Crystal record: CoAu3 (I4/mmm)

CoAu3 was derived from CoPt3 (I4/mmm) by replacing Pt by Ni, then replacing Ni by Au.

The geometry is from PBEsol (VASP, 500 eV cutoff) under symmetry constraints. Single-point runs followed with the hybrid HSE06 (our DFT code).

Computing times, on virtual CPUs of a shared AMD EPYC server
Method | k-points | One run
PBEsol (VASP) | 14×14×14 | not given
r2SCAN-L (VASP) | 14×14×14 | not given
r2SCAN (our DFT code) | 14×14×14 | 63 s on 1 CPU
HSE06 (our DFT code) | 11×11×11 | 45 s on 16 CPUs
HISS (our DFT code) | 11×11×11 | 82 s on 16 CPUs
PBEsol+DMFT (w2dynamics) | 16×16×16 | not given
One run is the wall time to compute the 4-atom cell from scratch, at fixed geometry with those k-points, plus any analysis of its bands, orbitals and charges, which differs between methods. DMFT's k-points and times are for primitive cells, which can have fewer atoms, and one run covers its bands and all the iterations of its loop.

The anisotropy is the energy with the spins across an axis, as a mean over such directions, less that with them along it. Here that axis is the crystal's main axis of symmetry. It is the spin-orbit part alone, with no dipolar or shape energy, for a perfectly ordered crystal at 0 K, from the magnetic force theorem on a finer k-mesh than the one listed (in the first method, 22×22×22). In tests on 17 metals, PBEsol gave the measured sign for 16, but came within a factor of two for only 10. HSE06 tends to make a metal's bands too wide and its moments too large, so a GGA is often nearer to measurement. Bulk CoAu3 was computed with parallel spins. At its relaxed geometry under PBEsol, the lower of two antiparallel starts ends about 40 meV per magnetic atom lower, so the moment, gap and stability given are not the ground state's.

data_CoAu3
_symmetry_space_group_name_H-M 'I4/mmm'
_symmetry_Int_Tables_number 139
_cell_length_a 3.993
_cell_length_b 3.993
_cell_length_c 7.799
_cell_angle_alpha 90
_cell_angle_beta 90
_cell_angle_gamma 90
loop_
_atom_site_label
_atom_site_fract_x
_atom_site_fract_y
_atom_site_fract_z
Co1 0 0 0
Au1 0 0 0.5
Au2 0 0.5 0.25

Formation energy (eV/atom): PBEsol gives 0.207
Spin moment per atom (μB): PBEsol gives 0.45, HSE06 gives 0.61
Volume per atom (Å³): PBEsol gives 15.55
Magnetocrystalline anisotropy (positive for an easy axis), in meV/atom: PBEsol gives 0.057

It has no band gap in PBEsol, and the states at the Fermi level are mainly Co d. It has none in HSE06 or HISS either. r2SCAN in our DFT code disagrees on the magnetocrystalline anisotropy (positive for an easy axis), giving −0.131 meV/atom. Dynamical mean-field theory (PBEsol+DMFT in w2dynamics; U = 7.3 eV and J = 0.88 eV on Co d) describes the paramagnet at 600 K. Such results depend on U and J. The paramagnet is a bad metal, in which d electrons of Co scatter too strongly to form quasiparticles, so it has no mass enhancement. It has unscreened d moments of up to 1.8 μB.

At 0 K, PBEsol in our DFT code finds no imaginary vibration at the zone centre. In PBEsol it is unstable against its elements.